Relaxed structures: NiSi2P3

The Si and Ni atoms of NiSi2P3 were arranged in different patterns on the sites that they share. All patterns used one cell of 12 atoms with 6 of these sites, and the atoms and the lattice relaxed.

NiSi2P3 (Cm), Imm2 order, relaxed in r2SCAN (VASP):
{"group": "Cm", "cell": {"a": 6.338, "b": 11.067, "c": 3.508, "beta": 123.57}, "sites": [["Ni", "2a", 0.0005, 0, 0.0007], ["P", "2a", 0.2425, 0, 0.7425], ["P", "4b", 0.2592, 0.3379, 0.7591], ["Si", "4b", 0.4907, 0.1649, 0.9907]]}

NiSi2P3 (Cm), Imm2 order, relaxed in PBEsol (VASP):
{"group": "Cm", "cell": {"a": 6.33, "b": 11.062, "c": 3.496, "beta": 123.49}, "sites": [["Ni", "2a", 0.4998, 0.5, 0], ["P", "2a", 0.2405, 0, 0.7404], ["P", "4b", 0.2611, 0.339, 0.761], ["Si", "4b", 0.4902, 0.165, 0.9902]]}

NiSi2P3 (Cm), Imm2 order, relaxed in BEEF-vdW (VASP):
{"group": "Cm", "cell": {"a": 6.4, "b": 11.161, "c": 3.534, "beta": 123.48}, "sites": [["Ni", "2a", 0.0012, 0, 0.0013], ["P", "2a", 0.246, 0, 0.7459], ["P", "4b", 0.2573, 0.337, 0.7572], ["Si", "4b", 0.4905, 0.1653, 0.9906]]}

NiSi2P3 (Cm), Imm2 order, relaxed in AM05 (SIESTA):
{"group": "Cm", "cell": {"a": 6.335, "b": 11.077, "c": 3.503, "beta": 123.54}, "sites": [["Ni", "2a", 0.4993, 0.5, 0.9996], ["P", "2a", 0.2389, 0, 0.739], ["P", "4b", 0.2619, 0.3393, 0.7618], ["Si", "4b", 0.4904, 0.1648, 0.9903]]}

NiSi2P3 (Cc), relaxed in PBEsol (VASP):
{"group": "Cc", "cell": {"a": 6.391, "b": 10.945, "c": 6.208, "beta": 109.5}, "sites": [["Ni", "4a", 0.4101, 0.0827, 0.5073], ["P", "4a", 0.2687, 0.4173, 0.1223], ["P", "4a", 0.2845, 0.2451, 0.6178], ["P", "4a", 0.2936, 0.0754, 0.1392], ["Si", "4a", 0.4055, 0.2465, 0.0091], ["Si", "4a", 0.423, 0.4176, 0.5092]]}

NiSi2P3 (Cc), relaxed in BEEF-vdW (VASP):
{"group": "Cc", "cell": {"a": 6.449, "b": 11.082, "c": 6.258, "beta": 109.22}, "sites": [["Ni", "4a", 0.41, 0.0817, 0.5081], ["P", "4a", 0.2734, 0.418, 0.1241], ["P", "4a", 0.2835, 0.2465, 0.6188], ["P", "4a", 0.2903, 0.0789, 0.1362], ["Si", "4a", 0.4053, 0.2478, 0.0086], ["Si", "4a", 0.4228, 0.417, 0.5092]]}

NiSi2P3 (Cc), relaxed in AM05 (SIESTA):
{"group": "Cc", "cell": {"a": 6.398, "b": 10.955, "c": 6.222, "beta": 109.53}, "sites": [["Ni", "4a", 0.4201, 0.083, 0.4929], ["P", "4a", 0.036, 0.4253, 0.3602], ["P", "4a", 0.0451, 0.2551, 0.8821], ["P", "4a", 0.0622, 0.083, 0.3781], ["Si", "4a", 0.4074, 0.4178, 0.491], ["Si", "4a", 0.4244, 0.2461, 0.9907]]}

NiSi2P3 (Cm), Cm order, relaxed in PBEsol (VASP):
{"group": "Cm", "cell": {"a": 6.241, "b": 10.844, "c": 6.403, "beta": 108.99}, "sites": [["Ni", "4b", 0.1563, 0.1691, 0.0069], ["P", "2a", 0.04, 0.5, 0.6435], ["P", "2a", 0.052, 0, 0.1185], ["P", "4b", 0.0182, 0.327, 0.1189], ["P", "4b", 0.0454, 0.1683, 0.6511], ["Si", "2a", 0.1449, 0, 0.4863], ["Si", "2a", 0.1713, 0.5, 0.0365], ["Si", "4b", 0.1613, 0.331, 0.4857]]}

NiSi2P3 (Cm), Cm order, relaxed in BEEF-vdW (VASP):
{"group": "Cm", "cell": {"a": 6.307, "b": 10.966, "c": 6.47, "beta": 109.01}, "sites": [["Ni", "4b", 0.1735, 0.1693, 0.993], ["P", "2a", 0.281, 0, 0.8791], ["P", "2a", 0.2904, 0.5, 0.3571], ["P", "4b", 0.2863, 0.1682, 0.3534], ["P", "4b", 0.3087, 0.3289, 0.8781], ["Si", "2a", 0.1589, 0.5, 0.9627], ["Si", "2a", 0.1849, 0, 0.5138], ["Si", "4b", 0.1691, 0.3312, 0.5142]]}

NiSi2P3 (Cm), Cm order, relaxed in AM05 (SIESTA):
{"group": "Cm", "cell": {"a": 6.254, "b": 10.858, "c": 6.409, "beta": 109.04}, "sites": [["Ni", "4b", 0.1734, 0.1689, 0.9928], ["P", "2a", 0.278, 0, 0.882], ["P", "2a", 0.2905, 0.5, 0.3572], ["P", "4b", 0.2845, 0.1682, 0.348], ["P", "4b", 0.312, 0.3265, 0.8817], ["Si", "2a", 0.159, 0.5, 0.964], ["Si", "2a", 0.1855, 0, 0.5137], ["Si", "4b", 0.1688, 0.3308, 0.5142]]}
